Relaxed structures: Co3Cu3Al2

Biaxial strain was applied to Co3Cu3Al2 in the (001) plane. Positive strain is tensile. Indices refer to the conventional cell of the ordered crystal (Amm2). On the hexagonal axes of the simpler crystal in which Co and Cu aren't told apart, (001) is of the type {10-10}. The atoms and the rest of the lattice relaxed, so that the only stress is the imposed one.

Co3Cu3Al2 (Amm2), -0.75% biaxial strain in the (001) plane, spin-polarized, relaxed in PBEsol (VASP):
{"group": "Amm2", "cell": {"a": 4.063, "b": 5.0, "c": 8.846}, "sites": [["Al", "2a", 0, 0, 0.3364], ["Al", "2b", 0.5, 0, 0.6683], ["Co", "2a", 0, 0, 0.8377], ["Co", "4e", 0.5, 0.2473, 0.9147], ["Cu", "2b", 0.5, 0, 0.1637], ["Cu", "4d", 0, 0.2484, 0.0823]]}

Co3Cu3Al2 (Amm2), +0.75% biaxial strain in the (001) plane, spin-polarized, relaxed in PBEsol (VASP):
{"group": "Amm2", "cell": {"a": 4.125, "b": 5.075, "c": 8.722}, "sites": [["Al", "2a", 0, 0, 0.339], ["Al", "2b", 0.5, 0, 0.6646], ["Co", "2a", 0, 0, 0.8395], ["Co", "4e", 0.5, 0.2454, 0.9125], ["Cu", "2b", 0.5, 0, 0.1625], ["Cu", "4d", 0, 0.2477, 0.0847]]}

Co3Cu3Al2 (Amm2), +1.5% biaxial strain in the (001) plane, spin-polarized, relaxed in PBEsol (VASP):
{"group": "Amm2", "cell": {"a": 4.155, "b": 5.113, "c": 8.665}, "sites": [["Al", "2a", 0, 0, 0.3404], ["Al", "2b", 0.5, 0, 0.6627], ["Co", "2a", 0, 0, 0.8405], ["Co", "4e", 0.5, 0.2446, 0.9113], ["Cu", "2b", 0.5, 0, 0.1618], ["Cu", "4d", 0, 0.2474, 0.086]]}

Co3Cu3Al2 (Amm2), +1.5% biaxial strain in the (001) plane, other dimensions held, spin-polarized, relaxed in PBEsol (VASP):
{"group": "Amm2", "cell": {"a": 4.155, "b": 5.113, "c": 8.782}, "sites": [["Al", "2a", 0, 0, 0.3392], ["Al", "2b", 0.5, 0, 0.6645], ["Co", "2a", 0, 0, 0.8398], ["Co", "4e", 0.5, 0.2455, 0.9123], ["Cu", "2b", 0.5, 0, 0.1623], ["Cu", "4d", 0, 0.2476, 0.0848]]}
